Relaxed structures: SeS2

In SeS2, one Se atom in 12 (site 1 of 2) was replaced by Ga or Te. All runs used one cell of 36 atoms, in which the atoms and the lattice relaxed.

SeS2 (P1), relaxed in LDA (CP2K) (doubtful: it relaxed to a cell whose proportions differ from the given one's by over 8%):
36
Lattice="5.6833 4.6722 -6.118 6.1501 -4.6723 6.1765 5.7797 -7.1078 -6.2025" pbc="T T T"
Se 11.599 -2.087 -10.008
S 9.588 -4.182 -7.743
S 13.533 -4.182 -7.723
S 7.568 1.709 -7.71
S 8.368 -5.629 -6.97
S 12.312 -5.629 -6.951
Se 7.66 -1.366 -6.157
Se 11.604 -1.366 -6.138
Se 9.86 -6.759 -3.87
Se 13.805 -6.759 -3.851
Se 3.895 -0.869 -3.857
S 7.237 -4.955 -3.825
S 11.181 -4.955 -3.805
S 15.126 -4.955 -3.786
Se 7.84 -0.869 -3.838
Se 11.784 -0.869 -3.818
S 5.217 0.935 -3.792
S 9.161 0.935 -3.773
S 5.977 -3.346 -3.631
S 9.922 -3.346 -3.612
S 13.866 -3.346 -3.592
S 3.957 2.544 -3.599
S 7.902 2.544 -3.579
S 11.794 -8.854 -1.586
S 5.829 -2.964 -1.573
S 9.774 -2.964 -1.553
S 10.573 -10.301 -0.813
S 4.609 -4.411 -0.8
S 8.553 -4.411 -0.781
S 12.497 -4.411 -0.761
Se 9.865 -6.038 0
Se 3.9 -0.148 0.013
Se 7.845 -0.148 0.032
Se 11.789 -0.148 0.052
S 7.422 -3.737 2.365
S 6.163 -2.128 2.558

Ga substituting for Se (site 1 of 2) in SeS2 (P1), 1 in 12, spin-polarized, relaxed in rVV10 (our DFT code):
36
Lattice="6.4201 4.8135 -6.1737 6.8655 -4.8868 6.094 6.5945 -7.0987 -6.0236" pbc="T T T"
S 15.841 -3.976 -7.679
S 8.824 2.032 -7.736
S 10.43 -4.374 -7.376
S 9.772 -6.248 -6.98
S 7.397 0.882 -6.786
S 14.066 -4.395 -6.719
Se 12.804 -1.369 -6.36
Se 8.392 -1.111 -6.334
Ga 14.357 -6.718 -6.079
S 8.077 -4.95 -4.024
Se 13.381 -0.958 -4.017
S 16.791 -5.118 -3.922
Se 8.731 -0.944 -3.93
Se 4.463 -0.784 -3.833
S 10.207 0.748 -3.811
Se 6.92 -6.86 -3.687
Se 15.449 -6.918 -3.718
Se 11.196 -6.822 -3.688
S 6.69 -3.433 -3.703
S 15.617 -3.414 -3.695
S 9.1 2.52 -3.675
S 11.183 -3.371 -3.624
S 12.503 -4.957 -3.548
S 5.809 1.036 -3.451
S 4.521 2.639 -3.423
S 10.637 -3.076 -1.551
S 6.752 -3.03 -1.624
S 13.396 -9.275 -1.382
S 9.83 -4.87 -0.964
S 5.338 -4.263 -0.735
S 12.091 -10.716 -0.624
Se 11.543 -6.087 -0.065
Se 13.159 -0.517 -0.033
Se 4.906 -0.353 0.041
S 8.201 -3.894 2.086
S 6.831 -2.386 2.539

Ga substituting for Se (site 1 of 2) in SeS2 (P1), 1 in 12, spin-polarized, relaxed in LDA (CP2K) (doubtful: it relaxed to a cell whose proportions differ from the given one's by over 8%):
36
Lattice="5.8033 4.7001 -6.0665 6.1976 -4.7702 5.9807 5.9585 -7.0219 -5.9921" pbc="T T T"
Se 11.92 -2.055 -9.662
S 10.051 -4.453 -9.259
S 8.003 2.033 -7.702
S 14.366 -3.945 -7.624
S 9.36 -4.52 -7.221
S 16.429 -6.123 -6.792
S 6.632 0.879 -6.738
S 12.714 -4.409 -6.541
Se 11.681 -1.366 -6.34
Se 7.627 -1.08 -6.333
Ga 13.124 -6.632 -5.915
S 7.343 -4.936 -4.03
Se 12.041 -0.962 -3.997
Se 7.978 -0.911 -3.96
S 15.271 -4.998 -3.91
Se 4.025 -0.778 -3.855
S 9.319 0.859 -3.891
S 6.069 -3.35 -3.795
S 10.108 -3.33 -3.758
S 14.086 -3.344 -3.739
Se 10.066 -6.753 -3.613
Se 13.995 -6.801 -3.569
S 11.375 -4.925 -3.555
S 8.132 2.523 -3.621
S 5.362 0.988 -3.399
S 6.05 -2.947 -1.731
S 9.673 -2.84 -1.738
S 11.954 -9.338 -1.288
S 8.741 -4.474 -0.999
S 2.907 0.593 -0.969
S 4.731 -4.26 -0.892
Se 10.373 -5.815 -0.198
Se 11.724 -0.672 0.122
Se 4.586 -0.479 0.176
S 7.522 -3.84 2.175
S 6.197 -2.331 2.645

Te substituting for Se (site 1 of 2) in SeS2 (P1), 1 in 12, relaxed in rVV10 (our DFT code):
36
Lattice="6.367 4.7998 -6.1955 6.9052 -4.8468 6.2364 6.5169 -7.0922 -6.0783" pbc="T T T"
Se 13.022 -1.95 -10.03
S 15.465 -3.975 -7.734
S 8.723 1.923 -7.694
S 10.495 -4.157 -7.555
S 9.558 -5.881 -6.962
S 14.028 -5.091 -6.736
S 7.296 0.754 -6.74
Se 8.282 -1.196 -6.209
Se 13.094 -1.493 -6.134
S 10.129 1.071 -4.04
S 8.009 -4.918 -3.858
S 16.85 -4.908 -3.873
Se 8.92 -0.815 -3.871
Se 11.057 -6.786 -3.756
Se 4.294 -0.825 -3.813
Se 15.632 -6.805 -3.713
S 8.783 2.632 -3.704
S 6.707 -3.335 -3.555
S 4.499 2.606 -3.551
S 12.466 -5.019 -3.484
S 11.231 -3.361 -3.481
S 15.499 -3.367 -3.524
S 5.714 0.936 -3.536
S 13.22 -9.057 -1.366
S 6.467 -3.16 -1.446
S 10.743 -3.043 -1.405
S 5.312 -4.777 -0.823
S 9.745 -4.74 -0.804
S 11.981 -10.611 -0.736
Te 8.541 -0.18 -0.155
Se 13.186 -0.328 -0.033
Se 4.664 -0.136 -0.019
Se 11.307 -6.137 0.082
S 8.222 -3.774 2.325
Se 6.878 -5.611 2.368
S 6.919 -2.183 2.609
